Orthorhombic TiVC2 from first principles

This crystal was built from TiTaSi2 (Pmm2; itself made from TiSi by substitution) by replacing Ta by V, then replacing Si by C.

Method
Quantum ESPRESSO relaxed the cell in PBEsol, with GBRV 1.5 ultrasoft PBEsol pseudopotentials, cutoffs of 40 Ry for the orbitals and 320 Ry for the density, and Gaussian smearing of 0.1 eV. A copy was also relaxed with the machine-learned potential PET-MAD-S 1.6, r2SCAN (VASP) and PBE (VASP).

Computing times, on virtual CPUs of a shared server
Method | k-points | One run
PBEsol (Quantum ESPRESSO) | 13×12×11 | 2.1 min on 1 CPU
PBE (VASP) | 13×12×11 | not given
r2SCAN (VASP) | 13×12×11 | not given
PET-MAD-S 1.6 | n/a | under 1 s on 1 CPU
One run is the wall time to compute the 4-atom cell from scratch, at fixed geometry with those k-points, plus any analysis of its bands, orbitals and charges, which differs between methods.

The cell's proportions changed by 41% as it relaxed. A machine-learned potential finds that this structure, once disturbed, distorts and gains at least 743 meV per atom. The density of states is a broadened average over interpolated bands, and can be 20% or more from the value at the Fermi level itself. The formation energy's elemental references include diamond-cubic C. The Fermi velocity is from interpolated bands, which at times puts it 10 to 20% too low.

Structure
The crystal is orthorhombic (Pmmm). Its primitive cell in POSCAR format:
TiVC2
1.0
-3.04 0 0
0 2.8399 0
0 0 -4.4575
C Ti V
2 1 1
Direct
0 0.5 0.4492
0.5 0.5 0.9492
0 0 0.9492
0.5 0 0.4492

Properties
Formation energy (eV/atom): PBEsol gives 0.028, PET-MAD-S 1.6 gives −0.033, r2SCAN gives −0.020, PBE gives 0.041
Volume per atom (Å³): PBEsol gives 9.62, PET-MAD-S 1.6 gives 10.19, r2SCAN gives 9.99, PBE gives 10.02
Density of states at E_F (states/eV per atom): PBEsol gives 0.54, r2SCAN gives 0.55, PBE gives 0.58
Highest phonon at Γ (cm⁻¹): PBEsol gives 680, PET-MAD-S 1.6 gives 630, PBE gives 661
Mean Fermi velocity (10⁵ m/s): PBEsol gives 4.2, r2SCAN gives 4.1, PBE gives 3.9

It has no band gap in PBEsol, and the states at the Fermi level are mainly V d and Ti d.

Stability
At 0 K, PBEsol finds it unstable against strain. In PBEsol it is unstable against its elements.